Relaxed structures: MoSeTe

One point defect at a time was put into MoSeTe: Mo vacancy; Mo-on-Te antisite; Mo interstitial. The perfect cell has 24 atoms. Its lattice was held, and the atoms relaxed.

A neutral Mo vacancy in MoSeTe (P63mc), 24-atom cell, spin-polarized, relaxed in rev-vdW-DF2 (VASP):
{"group": "P3m1", "cell": {"a": 6.837, "c": 13.495}, "sites": [["Mo", "1c", "2/3", "1/3", 0.2536], ["Mo", "3d", 0.0011, 0.5006, 0.763], ["Mo", "3d", 0.1668, 0.3337, 0.2549], ["Se", "1a", 0, 0, 0.3749], ["Se", "1c", "2/3", "1/3", 0.8814], ["Se", "3d", 0.1603, 0.3206, 0.8725], ["Se", "3d", 0.5007, 0.0013, 0.3747], ["Te", "1a", 0, 0, 0.1163], ["Te", "1c", "2/3", "1/3", 0.623], ["Te", "3d", 0.0013, 0.5007, 0.1152], ["Te", "3d", 0.1668, 0.3336, 0.6179]]}

A neutral Mo-on-Te antisite in MoSeTe (P63mc), 24-atom cell, spin-polarized, relaxed in rev-vdW-DF2 (VASP):
{"group": "P3m1", "cell": {"a": 6.837, "c": 13.495}, "sites": [["Mo", "1a", 0, 0, 0.2567], ["Mo", "1a", 0, 0, 0.6197], ["Mo", "1b", "1/3", "2/3", 0.7537], ["Mo", "3d", 0.0002, 0.5001, 0.259], ["Mo", "3d", 0.3123, 0.1562, 0.7537], ["Se", "1a", 0, 0, 0.8826], ["Se", "1b", "1/3", "2/3", 0.3788], ["Se", "3d", 0.3295, 0.1647, 0.3786], ["Se", "3d", 0.5004, 0.0009, 0.8722], ["Te", "1b", "1/3", "2/3", 0.1193], ["Te", "3d", 0.0027, 0.5013, 0.6139], ["Te", "3d", 0.335, 0.1675, 0.1189]]}

A neutral Mo interstitial in MoSeTe (P63mc), 24-atom cell, relaxed in rev-vdW-DF2 (VASP):
{"group": "P3m1", "cell": {"a": 6.837, "c": 13.495}, "sites": [["Mo", "1c", "2/3", "1/3", 0.2502], ["Mo", "1c", "2/3", "1/3", 0.7567], ["Mo", "1c", "2/3", "1/3", 0.9799], ["Mo", "3d", 0.1621, 0.3241, 0.2508], ["Mo", "3d", 0.1812, 0.3624, 0.753], ["Se", "1a", 0, 0, 0.3742], ["Se", "1b", "1/3", "2/3", 0.8834], ["Se", "3d", 0.3221, 0.161, 0.8702], ["Se", "3d", 0.5004, 0.0008, 0.3697], ["Te", "1a", 0, 0, 0.1088], ["Te", "1b", "1/3", "2/3", 0.6038], ["Te", "3d", 0.0068, 0.5034, 0.1119], ["Te", "3d", 0.3335, 0.1668, 0.6175]]}
